Relaxed structures: Li2PtH6

Films of Li2PtH6 with (111) faces were cut to different thicknesses. Each has the bulk's composition, and bare surfaces. The in-plane lattice was held at the bulk's, and all atoms relaxed.

The (111) surface of Li2PtH6 (Fm-3m), 3.8 Å film, relaxed in HSE06:
9
Lattice="4.7209 0 0 -2.3604 4.0884 0 0 0 14.9069" pbc="T T F"
H 2.36 0.058 6.472
H 1.231 2.015 6.472
H 3.49 2.015 6.472
Li 0 0 6.916
Pt 2.36 1.363 7.453
Li 0 2.726 7.991
H 1.231 0.711 8.435
H 3.49 0.711 8.435
H 2.36 2.667 8.435

The (111) surface of Li2PtH6 (Fm-3m), 3.8 Å film, relaxed in PBEsol:
9
Lattice="4.6709 0 0 -2.3354 4.0451 0 0 0 14.9069" pbc="T T F"
H 2.335 0.038 6.465
H 1.2 2.004 6.465
H 3.471 2.004 6.465
Li 0 0 6.883
Pt 2.335 1.348 7.453
Li 0 2.697 8.023
H 1.2 0.693 8.442
H 3.471 0.693 8.442
H 2.335 2.659 8.442

The (111) surface of Li2PtH6 (Fm-3m), 3.8 Å film, relaxed in r2SCAN:
9
Lattice="4.7311 0 0 -2.3655 4.0972 0 0 0 14.9069" pbc="T T F"
H 2.366 0.06 6.472
H 1.235 2.019 6.472
H 3.496 2.019 6.472
Li 0 0 6.898
Pt 2.366 1.366 7.453
Li 0 2.731 8.009
H 1.235 0.713 8.435
H 3.496 0.713 8.435
H 2.366 2.671 8.435

The (111) surface of Li2PtH6 (Fm-3m), 7.6 Å film, relaxed in HSE06:
18
Lattice="4.7209 0 0 -2.3604 4.0884 0 0 0 18.7206" pbc="T T F"
H 2.36 0.061 6.449
H 1.233 2.014 6.449
H 3.488 2.014 6.449
Li 0 0 6.837
Pt 2.36 1.363 7.418
H 1.207 0.697 8.373
H 3.514 0.697 8.373
Li 0 2.726 8.377
H 2.36 2.695 8.373
H 0 1.393 10.348
Li 2.36 1.363 10.344
H -1.154 3.392 10.348
H 1.154 3.392 10.348
Pt 0 2.726 11.302
Li 0 0 11.884
H -1.128 2.075 12.272
H 1.128 2.075 12.272
H 0 4.028 12.272

The (111) surface of Li2PtH6 (Fm-3m), 7.6 Å film, relaxed in PBEsol:
18
Lattice="4.6709 0 0 -2.3354 4.0451 0 0 0 18.7206" pbc="T T F"
H 2.335 0.036 6.468
H 1.199 2.004 6.468
H 3.472 2.004 6.468
Li 0 0 6.832
Pt 2.335 1.348 7.442
H 1.176 0.679 8.403
H 3.494 0.679 8.403
Li 0 2.697 8.389
H 2.335 2.687 8.403
Li 2.335 1.348 10.331
H 0 1.358 10.318
H -1.159 3.366 10.318
H 1.159 3.366 10.318
Pt 0 2.697 11.279
Li 0 0 11.888
H -1.136 2.041 12.253
H 1.136 2.041 12.253
H 0 4.009 12.253

The (111) surface of Li2PtH6 (Fm-3m), 7.6 Å film, relaxed in r2SCAN:
18
Lattice="4.7311 0 0 -2.3655 4.0972 0 0 0 18.7206" pbc="T T F"
H 2.366 0.062 6.446
H 1.237 2.018 6.446
H 3.494 2.018 6.446
Li 0 0 6.82
Pt 2.366 1.366 7.416
H 1.211 0.699 8.369
H 3.52 0.699 8.369
Li 0 2.731 8.383
H 2.366 2.698 8.369
Li 2.366 1.366 10.338
H 0 1.399 10.352
H -1.154 3.398 10.352
H 1.154 3.398 10.352
Pt 0 2.731 11.305
Li 0 0 11.9
H -1.129 2.08 12.275
H 1.129 2.08 12.275
H 0 4.035 12.275

The (111) surface of Li2PtH6 (Fm-3m), 11.4 Å film, relaxed in HSE06:
27
Lattice="4.7209 0 0 -2.3604 4.0884 0 0 0 22.5343" pbc="T T F"
H 2.36 0.061 6.429
H 1.233 2.014 6.429
H 3.488 2.014 6.429
Li 0 0 6.817
Pt 2.36 1.363 7.398
H 1.206 0.697 8.353
H 3.514 0.697 8.353
Li 0 2.726 8.364
H 2.36 2.695 8.353
H 0 1.395 10.327
Li 2.36 1.363 10.308
H -1.152 3.391 10.327
H 1.152 3.391 10.327
Pt 0 2.726 11.267
Li 0 0 12.227
H -1.152 2.06 12.208
H 1.152 2.06 12.208
H 0 4.056 12.208
H 1.154 0.666 14.182
H 3.567 0.666 14.182
Li 0 2.726 14.171
H 2.36 2.756 14.182
Pt 0 0 15.136
Li 2.36 1.363 15.717
H 0 1.302 16.105
H -1.233 3.438 16.105
H 1.233 3.438 16.105

The (111) surface of Li2PtH6 (Fm-3m), 11.4 Å film, relaxed in PBEsol:
27
Lattice="4.6709 0 0 -2.3354 4.0451 0 0 0 22.5343" pbc="T T F"
H 2.335 0.037 6.459
H 1.2 2.004 6.459
H 3.471 2.004 6.459
Li 0 0 6.823
Pt 2.335 1.348 7.433
H 1.176 0.679 8.394
H 3.495 0.679 8.394
Li 0 2.697 8.39
H 2.335 2.687 8.394
Li 2.335 1.348 10.314
H 0 1.357 10.321
H -1.16 3.366 10.321
H 1.16 3.366 10.321
Pt 0 2.697 11.267
Li 0 0 12.22
H -1.16 2.027 12.214
H 1.16 2.027 12.214
H 0 4.036 12.214
H 1.16 0.669 14.141
H 3.511 0.669 14.141
Li 0 2.697 14.145
H 2.335 2.706 14.141
Pt 0 0 15.101
Li 2.335 1.348 15.711
H 0 1.311 16.076
H -1.2 3.389 16.076
H 1.2 3.389 16.076

The (111) surface of Li2PtH6 (Fm-3m), 11.4 Å film, relaxed in r2SCAN:
27
Lattice="4.7311 0 0 -2.3655 4.0972 0 0 0 22.5343" pbc="T T F"
H 2.366 0.062 6.422
H 1.237 2.017 6.422
H 3.494 2.017 6.422
Li 0 0 6.797
Pt 2.366 1.366 7.391
H 1.211 0.699 8.345
H 3.52 0.699 8.345
H 2.366 2.698 8.345
Li 0 2.731 8.362
H 0 1.401 10.327
Li 2.366 1.366 10.302
H -1.153 3.397 10.327
H 1.153 3.397 10.327
Pt 0 2.731 11.267
Li 0 0 12.232
H -1.153 2.066 12.208
H 1.153 2.066 12.208
H 0 4.062 12.208
H 1.154 0.666 14.189
H 3.577 0.666 14.189
Li 0 2.731 14.172
H 2.366 2.765 14.189
Pt 0 0 15.143
Li 2.366 1.366 15.737
H 0 1.303 16.113
H -1.237 3.446 16.113
H 1.237 3.446 16.113

The (111) surface of Li2PtH6 (Fm-3m), 15.3 Å film, relaxed in HSE06:
36
Lattice="4.7209 0 0 -2.3604 4.0884 0 0 0 26.3481" pbc="T T F"
H 2.36 0.061 6.407
H 1.233 2.014 6.407
H 3.488 2.014 6.407
Li 0 0 6.796
Pt 2.36 1.363 7.377
H 1.206 0.697 8.331
H 3.514 0.697 8.331
Li 0 2.726 8.342
H 2.36 2.695 8.331
H 0 1.396 10.306
Li 2.36 1.363 10.287
H -1.152 3.391 10.306
H 1.152 3.391 10.306
Pt 0 2.726 11.246
Li 0 0 12.211
H -1.152 2.06 12.187
H 1.152 2.06 12.187
H 0 4.056 12.187
Li 0 2.726 14.137
H 1.152 0.665 14.161
H 3.568 0.665 14.161
H 2.36 2.758 14.161
Pt 0 0 15.102
H 0 1.33 16.043
H -1.209 3.423 16.043
H 1.209 3.423 16.043
Li 2.36 1.363 16.061
Li 0 0 18.006
H 2.36 0.03 18.017
H 1.206 2.029 18.017
H 3.514 2.029 18.017
Pt 2.36 1.363 18.971
Li 0 2.726 19.552
H 1.233 0.712 19.941
H 3.488 0.712 19.941
H 2.36 2.664 19.941

The (111) surface of Li2PtH6 (Fm-3m), 15.3 Å film, relaxed in PBEsol:
36
Lattice="4.6709 0 0 -2.3354 4.0451 0 0 0 26.3481" pbc="T T F"
H 2.335 0.038 6.418
H 1.2 2.004 6.418
H 3.471 2.004 6.418
Li 0 0 6.782
Pt 2.335 1.348 7.393
H 1.176 0.679 8.353
H 3.495 0.679 8.353
Li 0 2.697 8.351
H 2.335 2.688 8.353
Li 2.335 1.348 10.288
H 0 1.359 10.297
H -1.159 3.366 10.297
H 1.159 3.366 10.297
Pt 0 2.697 11.245
Li 0 0 12.21
H -1.16 2.027 12.193
H 1.16 2.027 12.193
H 0 4.036 12.193
Li 0 2.697 14.139
H 1.16 0.67 14.155
H 3.511 0.67 14.155
H 2.335 2.706 14.155
Pt 0 0 15.103
H 0 1.338 16.052
Li 2.335 1.348 16.06
H -1.177 3.376 16.052
H 1.177 3.376 16.052
Li 0 0 17.997
H 2.335 0.009 17.995
H 1.176 2.018 17.995
H 3.495 2.018 17.995
Pt 2.335 1.348 18.955
Li 0 2.697 19.566
H 1.2 0.693 19.931
H 3.471 0.693 19.931
H 2.335 2.659 19.931

The (111) surface of Li2PtH6 (Fm-3m), 15.3 Å film, relaxed in r2SCAN:
36
Lattice="4.7311 0 0 -2.3655 4.0972 0 0 0 26.3481" pbc="T T F"
H 2.366 0.062 6.399
H 1.237 2.017 6.399
H 3.494 2.017 6.399
Li 0 0 6.774
Pt 2.366 1.366 7.369
H 1.212 0.699 8.323
H 3.52 0.699 8.323
Li 0 2.731 8.338
H 2.366 2.698 8.323
H 0 1.401 10.302
Li 2.366 1.366 10.28
H -1.152 3.397 10.302
H 1.152 3.397 10.302
Pt 0 2.731 11.243
Li 0 0 12.21
H -1.153 2.066 12.185
H 1.153 2.066 12.185
H 0 4.062 12.185
Li 0 2.731 14.138
H 1.153 0.665 14.164
H 3.578 0.665 14.164
H 2.366 2.766 14.164
Pt 0 0 15.105
H 0 1.331 16.046
H -1.213 3.432 16.046
H 1.213 3.432 16.046
Li 2.366 1.366 16.068
Li 0 0 18.01
H 2.366 0.033 18.026
H 1.212 2.032 18.026
H 3.52 2.032 18.026
Pt 2.366 1.366 18.979
Li 0 2.731 19.574
H 1.237 0.714 19.949
H 3.494 0.714 19.949
H 2.366 2.669 19.949
